Orthorhombic Tm3Co3Ga8 from first principles

The starting structure is that of Lu3Rh3Ga8 (Immm), with Lu replaced by Tm, and Rh replaced by Co.

Method
VASP relaxed the atoms and the lattice in PBE, with PBE PAW potentials (Co, Ga_d, Tm_3), a 520 eV cutoff, Gaussian smearing of 0.1 eV and 7×7×7 k-points along the computed cell's own vectors. The spins are collinear and spin–orbit coupling is left out, so no moment has an orbital part. An atom's moment is the part within a sphere round it, so the atoms' moments needn't add up to the cell's.

Computing times, on virtual CPUs of a shared Intel Xeon server
Method | k-points | Work | Runs | Total CPU time
PBE (VASP) | 7×7×7 | 1 cell of 14 atoms, relaxed | 6 | 17 h
A total includes any relaxation, mostly from another method's geometry, and further runs for band edges, spin states, other properties or references, whose cells and meshes can differ.

The 4f electrons of Tm are frozen in the core, as in Tm³⁺, so no computed moment includes theirs. By Hund's rules the free ion has 7 μB, from spin and orbit together, and a crystal's field can lower that. The PBE formation energy is against the pure elements, each relaxed by the same method, and has no fitted corrections. In a test on known compounds, such values lay typically 0.05 eV per atom from measured enthalpies, and over 0.18 in one case of ten. It doesn't show whether the crystal is stable against other compounds.

Structure
The crystal is orthorhombic, Immm (No. 71), with a = 4.097 Å, b = 9.619 Å, c = 12.050 Å. These and the sites are of the conventional cell, and the computed one has 14 atoms.

Element | Site | Position | Spin moment in PBE, without the 4f electrons of Tm (μB)
Co | 2b | 1/2, 0, 0 | 0.00
Co | 4g | 0, 0.2133, 0 | 0.00
Ga | 8l | 0, 0.2897, 0.3837 | 0.00
Ga | 8l | 0, 0.3657, 0.1647 | 0.00
Tm | 2c | 0, 0, 1/2 | 0.00
Tm | 4i | 0, 0, 0.1693 | 0.00

Results
Net spin moment of the 14-atom cell, without the 4f electrons of Tm: PBE gives 0.01 μB
Formation energy: PBE gives −0.487 eV/atom
Volume: PBE gives 16.96 Å³ per atom

In PBE the state given has no atom with a moment of 0.1 μB or more, and no gap or one of under 0.1 eV. Its spins started with sizes of 2.5 μB on Co. The crystal was first relaxed from a start with parallel spins, and two other patterns of signs were then tried at that geometry. Both ended with much the same moments as the first. An order that wasn't tried may lie lower. The relaxation kept the symmetry of the atoms and their starting spins. Any distortions of under 0.02 Å were then averaged out.